Relaxed structures: Ag2Cu7

Films of Ag2Cu7 with (100) faces were cut to different thicknesses. Each has the bulk's composition, and bare surfaces. Indices refer to the conventional cell of the ordered crystal (C2/m). On the tetragonal axes of the simpler crystal in which Cu and Ag aren't told apart, (100) is of the type {001}. The in-plane lattice was held at the bulk's, and all atoms relaxed.

Ag2Cu7 (C2/m), relaxed in PBEsol:
{"group": "C2/m", "cell": {"a": 10.768, "b": 2.648, "c": 8.214, "beta": 104.81}, "sites": [["Ag", "4i", 0.1531, 0.5, 0.5573], ["Cu", "2a", 0, 0, 0], ["Cu", "4i", 0.0047, 0, 0.3011], ["Cu", "4i", 0.1664, 0.5, 0.8973], ["Cu", "4i", 0.1696, 0.5, 0.207]]}

The (100) surface of Ag2Cu7 (C2/m), 5.2 Å film, relaxed in r2SCAN:
9
Lattice="2.6634 0 0 0 8.3197 0 0 0 16.5299" pbc="T T F"
Ag 0 2.765 6.512
Cu 0 5.617 6.654
Cu 0 8.234 6.654
Cu 1.332 1.241 8.265
Cu 1.332 4.29 8.265
Cu 1.332 6.925 8.265
Cu 0 5.617 9.876
Cu 0 8.234 9.876
Ag 0 2.765 10.018

The (100) surface of Ag2Cu7 (C2/m), 5.2 Å film, relaxed in PBEsol:
9
Lattice="2.6475 0 0 0 8.2144 0 0 0 16.5299" pbc="T T F"
Ag 0 2.73 6.497
Cu 0 5.535 6.65
Cu 0 8.14 6.65
Cu 1.324 1.252 8.265
Cu 1.324 4.208 8.265
Cu 1.324 6.838 8.265
Cu 0 5.535 9.88
Cu 0 8.14 9.88
Ag 0 2.73 10.033

The (100) surface of Ag2Cu7 (C2/m), 10.4 Å film, relaxed in r2SCAN:
18
Lattice="2.6634 0 0 0 8.3197 0 0 0 21.734" pbc="T T F"
Ag 0 2.734 6.591
Cu 0 5.69 6.582
Cu 0 8.213 6.62
Cu 1.332 4.41 8.189
Cu 1.332 1.13 8.275
Cu 1.332 6.921 8.278
Ag 0 2.824 9.866
Cu 0 5.597 9.999
Cu 0 8.177 10.009
Cu 1.332 4.279 11.725
Cu 1.332 6.859 11.736
Ag 1.332 1.312 11.868
Cu 0 3.006 13.459
Cu 0 5.534 13.456
Cu 0 8.046 13.545
Ag 1.332 1.402 15.143
Cu 1.332 4.243 15.114
Cu 1.332 6.766 15.152

The (100) surface of Ag2Cu7 (C2/m), 10.4 Å film, relaxed in PBEsol:
18
Lattice="2.6475 0 0 0 8.2144 0 0 0 21.734" pbc="T T F"
Ag 0 2.706 6.576
Cu 0 5.596 6.583
Cu 0 8.116 6.617
Cu 1.324 4.327 8.198
Cu 1.324 1.142 8.268
Cu 1.324 6.832 8.276
Ag 0 2.783 9.877
Cu 0 5.522 9.999
Cu 0 8.087 10.001
Cu 1.324 4.211 11.733
Cu 1.324 6.777 11.735
Ag 1.324 1.301 11.857
Cu 0 2.942 13.466
Cu 0 5.466 13.458
Cu 0 7.971 13.536
Cu 1.324 4.182 15.117
Ag 1.324 1.378 15.158
Cu 1.324 6.702 15.151

The (100) surface of Ag2Cu7 (C2/m), 15.6 Å film, relaxed in r2SCAN:
27
Lattice="2.6634 0 0 0 8.3197 0 0 0 26.9382" pbc="T T F"
Ag 0 2.74 6.595
Cu 0 5.672 6.603
Cu 0 8.211 6.635
Cu 1.332 4.393 8.205
Cu 1.332 1.139 8.276
Cu 1.332 6.924 8.277
Ag 0 2.808 9.894
Cu 0 5.605 9.983
Cu 0 8.19 10.014
Cu 1.332 4.316 11.698
Cu 1.332 6.854 11.722
Ag 1.332 1.297 11.91
Cu 0 3.077 13.401
Cu 0 5.531 13.469
Cu 0 7.984 13.537
Ag 1.332 1.445 15.028
Cu 1.332 4.208 15.216
Cu 1.332 6.745 15.24
Cu 0 2.871 16.924
Cu 0 5.457 16.955
Ag 0 8.253 17.044
Cu 1.332 1.603 18.662
Cu 1.332 4.137 18.662
Cu 1.332 6.669 18.733
Ag 0 0.001 20.343
Cu 0 2.85 20.303
Cu 0 5.389 20.335

The (100) surface of Ag2Cu7 (C2/m), 15.6 Å film, relaxed in PBEsol:
27
Lattice="2.6475 0 0 0 8.2144 0 0 0 26.9382" pbc="T T F"
Ag 0 2.712 6.573
Cu 0 5.585 6.6
Cu 0 8.117 6.625
Cu 1.324 4.311 8.208
Cu 1.324 1.153 8.264
Cu 1.324 6.838 8.272
Ag 0 2.768 9.903
Cu 0 5.53 9.98
Cu 0 8.103 10.006
Cu 1.324 4.247 11.701
Cu 1.324 6.772 11.717
Ag 1.324 1.287 11.902
Cu 0 3.019 13.41
Cu 0 5.461 13.469
Cu 0 7.902 13.528
Ag 1.324 1.42 15.036
Cu 1.324 4.15 15.221
Cu 1.324 6.674 15.237
Cu 0 2.818 16.932
Cu 0 5.392 16.959
Ag 0 8.154 17.035
Cu 1.324 1.554 18.674
Cu 1.324 4.083 18.666
Cu 1.324 6.61 18.73
Cu 0 2.804 20.313
Cu 0 5.337 20.338
Ag 0 8.209 20.366

The (100) surface of Ag2Cu7 (C2/m), 20.8 Å film, relaxed in r2SCAN:
36
Lattice="2.6634 0 0 0 8.3197 0 0 0 32.1423" pbc="T T F"
Ag 0 2.74 6.594
Cu 0 5.675 6.607
Cu 0 8.211 6.627
Cu 1.332 4.394 8.206
Cu 1.332 1.137 8.27
Cu 1.332 6.927 8.279
Ag 0 2.805 9.89
Cu 0 5.606 9.987
Cu 0 8.196 10.012
Cu 1.332 4.309 11.701
Cu 1.332 6.859 11.723
Ag 1.332 1.301 11.911
Cu 0 3.067 13.407
Cu 0 5.537 13.458
Cu 0 7.993 13.536
Ag 1.332 1.432 15.054
Cu 1.332 4.219 15.195
Cu 1.332 6.757 15.241
Cu 0 2.909 16.901
Cu 0 5.447 16.948
Ag 0 8.234 17.088
Cu 1.332 1.674 18.606
Cu 1.332 4.13 18.684
Cu 1.332 6.6 18.735
Ag 0 0.046 20.231
Cu 0 2.808 20.419
Cu 0 5.357 20.441
Cu 1.332 1.471 22.131
Cu 1.332 4.061 22.155
Ag 1.332 6.862 22.253
Cu 0 0.21 23.872
Cu 0 2.74 23.864
Cu 0 5.273 23.936
Cu 1.332 1.456 25.515
Cu 1.332 3.992 25.536
Ag 1.332 6.926 25.549

The (100) surface of Ag2Cu7 (C2/m), 20.8 Å film, relaxed in PBEsol:
36
Lattice="2.6475 0 0 0 8.2144 0 0 0 32.1423" pbc="T T F"
Ag 0 2.71 6.57
Cu 0 5.585 6.603
Cu 0 8.116 6.618
Cu 1.324 4.31 8.209
Cu 1.324 1.15 8.26
Cu 1.324 6.839 8.274
Ag 0 2.764 9.899
Cu 0 5.528 9.983
Cu 0 8.105 10.004
Cu 1.324 4.24 11.705
Cu 1.324 6.774 11.718
Ag 1.324 1.29 11.899
Cu 0 3.006 13.415
Cu 0 5.466 13.459
Cu 0 7.911 13.525
Ag 1.324 1.406 15.061
Cu 1.324 4.161 15.197
Cu 1.324 6.689 15.238
Cu 0 2.856 16.905
Cu 0 5.383 16.946
Ag 0 8.139 17.081
Cu 1.324 1.633 18.617
Cu 1.324 4.078 18.684
Cu 1.324 6.538 18.728
Ag 0 0.04 20.243
Cu 0 2.77 20.425
Cu 0 5.304 20.438
Cu 1.324 1.439 22.138
Cu 1.324 4.016 22.159
Ag 1.324 6.78 22.243
Cu 0 0.18 23.883
Cu 0 2.705 23.868
Cu 0 5.234 23.933
Cu 1.324 1.429 25.524
Cu 1.324 3.959 25.54
Ag 1.324 6.834 25.573
